Relaxed structures from a DFT study of 3C-SiC (F-43m) with N on 1.56% of the Si sites (7.6×10²⁰ cm⁻³); periodic array of neutral dopants, at the undoped r2SCAN lattice

They can include metastable forms, forms that only their symmetry keeps from distorting, and reference structures, such as a clean host or a free molecule. Many lattices were held, and may come from another functional.

A doped cell (64 C, 1 N and 63 Si atoms, net moment 1 μB), relaxed in r2SCAN on the undoped crystal's lattice:
128
Lattice="0 8.7134 8.7134 8.7134 0 8.7134 8.7134 8.7134 0" pbc="T T T"
C 0.903 1.018 1.018
C 7.695 7.81 1.018
C 3.242 3.239 1.083
C 5.475 5.472 1.083
Si 2.174 4.348 2.172
Si 4.365 6.539 2.172
C 3.242 1.083 3.239
C 7.63 5.472 3.239
C 1.085 3.253 3.253
C 5.453 3.26 3.26
C 3.277 5.436 3.253
C 5.46 7.628 3.253
C 9.797 7.629 3.272
C 7.607 9.82 3.289
Si 2.174 2.172 4.348
Si -0.001 4.348 4.348
Si 4.364 4.349 4.349
Si 2.188 6.525 4.348
Si 6.541 6.539 4.348
Si 4.365 8.715 4.348
Si 10.888 6.539 4.358
Si 8.706 8.721 4.361
C 3.277 3.253 5.436
C 1.099 5.42 5.42
C 5.46 5.436 5.436
C 9.799 5.449 5.449
C 3.293 7.614 5.42
C 7.622 7.626 5.446
C 11.978 7.627 5.449
C 9.8 9.804 5.446
C 5.475 1.083 5.472
C 7.63 3.239 5.472
C 5.439 9.806 5.451
C 7.621 11.987 5.451
Si 4.365 2.172 6.539
Si 2.188 4.348 6.525
Si 6.541 4.348 6.539
Si 10.888 4.358 6.539
Si 0.023 6.522 6.522
Si 4.366 6.525 6.525
Si 8.71 6.537 6.537
Si 13.068 6.539 6.539
Si 2.191 8.69 6.522
Si 6.531 8.715 6.536
Si 10.889 8.717 6.537
Si 8.712 10.895 6.536
C 1.21 7.503 7.503
C 5.46 3.253 7.628
C 9.797 3.272 7.629
C 3.293 5.42 7.614
C 7.622 5.446 7.626
C 11.978 5.449 7.627
C 5.444 7.622 7.622
C 9.801 7.626 7.626
C 14.154 7.629 7.629
C 3.258 9.794 7.621
C 7.624 9.803 7.624
C 11.98 9.804 7.626
C 5.445 11.982 7.626
C 9.805 11.983 7.622
C 7.633 14.168 7.621
C 7.695 1.018 7.81
Si 4.365 4.348 8.715
Si 8.706 4.361 8.721
Si 2.191 6.522 8.69
Si 6.531 6.536 8.715
Si 10.889 6.537 8.717
Si 4.351 8.71 8.71
Si 8.712 8.715 8.715
Si 13.066 8.721 8.721
Si 6.535 10.891 8.713
Si 10.89 10.895 8.715
Si 8.717 13.076 8.71
Si 15.243 10.897 8.754
N 17.236 8.905 8.905
C 7.607 3.289 9.82
C 9.8 5.446 9.804
C 5.439 5.451 9.806
C 3.258 7.621 9.794
C 7.624 7.624 9.803
C 11.98 7.626 9.804
C 5.445 9.799 9.799
C 9.803 9.803 9.803
C 14.138 9.82 9.82
C 7.628 11.982 9.799
C 11.975 11.987 9.806
C 9.806 14.168 9.794
Si 8.736 15.3 10.849
Si 10.84 17.404 10.849
Si 8.712 6.536 10.895
Si 6.535 8.713 10.891
Si 10.89 8.715 10.895
Si 15.243 8.754 10.897
Si 4.352 10.884 10.884
Si 8.713 10.891 10.891
Si 13.054 10.904 10.904
Si 17.387 10.897 10.897
Si 6.543 13.075 10.884
Si 10.886 13.079 10.892
Si 15.236 13.086 10.904
Si 13.061 15.254 10.892
C 7.621 5.451 11.987
C 5.445 7.626 11.982
C 9.805 7.622 11.983
C 7.628 9.799 11.982
C 11.975 9.806 11.987
C 9.801 11.982 11.982
C 14.149 11.991 11.991
C 11.975 14.165 11.984
Si 8.717 8.71 13.076
Si 6.543 10.884 13.075
Si 10.886 10.892 13.079
Si 15.236 10.904 13.086
Si 8.717 13.07 13.07
Si 13.062 13.078 13.078
Si 15.248 15.254 13.079
Si 13.07 17.423 13.07
C 7.633 7.621 14.168
C 9.806 9.794 14.168
C 11.975 11.984 14.165
C 14.156 14.165 14.165
Si 8.736 10.849 15.3
Si 13.061 10.892 15.254
Si 15.248 13.079 15.254
Si 15.291 17.404 15.3
Si 10.84 10.849 17.404
Si 13.07 13.07 17.423
Si 15.291 15.3 17.404

A doped cell (64 C, 1 N and 63 Si atoms), relaxed in r2SCAN on the undoped crystal's lattice:
128
Lattice="0 8.7134 8.7134 8.7134 0 8.7134 8.7134 8.7134 0" pbc="T T T"
N 0 0 0
C 1.009 1.009 1.009
C 7.704 7.704 1.009
C 3.252 3.252 1.087
C 5.462 5.462 1.087
C 3.252 1.087 3.252
C 1.087 3.252 3.252
C 5.447 3.267 3.267
C 3.267 5.447 3.267
C 7.626 5.462 3.252
C 5.462 7.626 3.252
C 9.804 7.623 3.271
C 7.623 9.804 3.271
Si 4.357 4.357 4.357
Si 6.538 6.538 4.354
Si 10.893 6.534 4.358
Si 8.713 8.713 4.359
Si 6.534 10.893 4.358
Si 10.889 10.889 4.354
C 3.267 3.267 5.447
C 5.447 5.447 5.447
C 9.803 5.446 5.446
C 7.625 7.625 5.446
C 11.981 7.624 5.446
C 5.446 9.803 5.446
C 9.802 9.802 5.446
C 7.624 11.981 5.446
C 5.462 1.087 5.462
C 7.626 3.252 5.462
C 1.087 5.462 5.462
C 3.252 7.626 5.462
Si 6.538 4.354 6.538
Si 10.893 4.358 6.534
Si 4.354 6.538 6.538
Si 8.714 6.535 6.535
Si 13.069 6.534 6.534
Si 6.535 8.714 6.535
Si 10.891 8.713 6.535
Si 4.358 10.893 6.534
Si 8.713 10.891 6.535
Si 13.073 10.889 6.538
Si 6.534 13.069 6.534
Si 10.889 13.073 6.538
C 5.462 3.252 7.626
C 9.804 3.271 7.623
C 7.625 5.446 7.625
C 11.981 5.446 7.624
C 3.252 5.462 7.626
C 5.446 7.625 7.625
C 9.803 7.624 7.624
C 14.156 7.623 7.623
C 3.271 9.804 7.623
C 7.624 9.803 7.624
C 11.981 9.802 7.625
C 5.446 11.981 7.624
C 9.802 11.981 7.625
C 7.623 14.156 7.623
C 7.704 1.009 7.704
C 1.009 7.704 7.704
Si 8.713 4.359 8.713
Si 6.535 6.535 8.714
Si 10.891 6.535 8.713
Si 4.359 8.713 8.713
Si 8.713 8.713 8.713
Si 13.068 8.713 8.713
Si 6.535 10.891 8.713
Si 10.891 10.891 8.714
Si 15.27 10.87 8.737
Si 8.713 13.068 8.713
Si 13.07 13.07 8.717
Si 10.87 15.27 8.737
C 7.623 3.271 9.804
C 5.446 5.446 9.803
C 9.802 5.446 9.802
C 3.271 7.623 9.804
C 7.624 7.624 9.803
C 11.981 7.625 9.802
C 5.446 9.802 9.802
C 9.803 9.803 9.803
C 14.156 9.804 9.804
C 7.625 11.981 9.802
C 11.981 11.981 9.803
C 9.804 14.156 9.804
Si 6.534 4.358 10.893
Si 10.889 4.354 10.889
Si 4.358 6.534 10.893
Si 8.713 6.535 10.891
Si 13.073 6.538 10.889
Si 6.535 8.713 10.891
Si 10.891 8.714 10.891
Si 15.27 8.737 10.87
Si 4.354 10.889 10.889
Si 8.714 10.891 10.891
Si 13.069 10.893 10.893
Si 17.403 10.87 10.87
Si 6.538 13.073 10.889
Si 10.893 13.069 10.893
Si 8.737 15.27 10.87
Si 10.87 17.403 10.87
C 7.624 5.446 11.981
C 5.446 7.624 11.981
C 9.802 7.625 11.981
C 7.625 9.802 11.981
C 11.981 9.803 11.981
C 9.803 11.981 11.981
C 14.159 11.981 11.981
C 11.981 14.159 11.981
Si 6.534 6.534 13.069
Si 10.889 6.538 13.073
Si 8.713 8.713 13.068
Si 13.07 8.717 13.07
Si 6.538 10.889 13.073
Si 10.893 10.893 13.069
Si 8.717 13.07 13.07
Si 13.07 13.07 13.07
Si 17.423 13.07 13.07
Si 13.07 17.423 13.07
C 7.623 7.623 14.156
C 9.804 9.804 14.156
C 11.981 11.981 14.159
C 14.159 14.159 14.159
Si 10.87 8.737 15.27
Si 8.737 10.87 15.27
Si 17.403 15.27 15.27
Si 15.27 17.403 15.27
Si 10.87 10.87 17.403
Si 13.07 13.07 17.423
Si 15.27 15.27 17.403
